Relaxed structures: Sc2Ge2Te5

In Sc2Ge2Te5, one Te atom in 20 (next to 6 Ge) was replaced by P, As or I. All runs used one cell of 36 atoms, in which the atoms and the lattice relaxed.

P substituting for Te (next to 6 Ge) in Sc2Ge2Te5 (P-3m1), 1 in 20, relaxed in rev-vdW-DF2 (VASP) (doubtful):
{"group": "P-3m1", "cell": {"a": 8.248, "c": 17.009}, "sites": [["Ge", "2d", "1/3", "2/3", 0.1022], ["Ge", "6i", 0.1526, 0.3051, 0.9079], ["P", "1a", 0, 0, 0], ["Sc", "2c", 0, 0, 0.3178], ["Sc", "6i", 0.0087, 0.5043, 0.6866], ["Te", "2d", "1/3", "2/3", 0.4009], ["Te", "2d", "1/3", "2/3", 0.7987], ["Te", "3e", 0, 0.5, 0], ["Te", "6i", 0.1651, 0.3301, 0.2056], ["Te", "6i", 0.1672, 0.3345, 0.5921]]}

I substituting for Te (next to 6 Ge) in Sc2Ge2Te5 (P-3m1), 1 in 20, relaxed in rev-vdW-DF2 (VASP) (doubtful):
{"group": "P-3m1", "cell": {"a": 8.347, "c": 17.153}, "sites": [["Ge", "2d", "1/3", "2/3", 0.1005], ["Ge", "6i", 0.1735, 0.347, 0.8929], ["I", "1a", 0, 0, 0], ["Sc", "2c", 0, 0, 0.3159], ["Sc", "6i", 0.0059, 0.503, 0.3187], ["Te", "2d", "1/3", "2/3", 0.4094], ["Te", "2d", "1/3", "2/3", 0.7928], ["Te", "3e", 0, 0.5, 0], ["Te", "6i", 0.1666, 0.3331, 0.5955], ["Te", "6i", 0.1677, 0.3354, 0.2058]]}
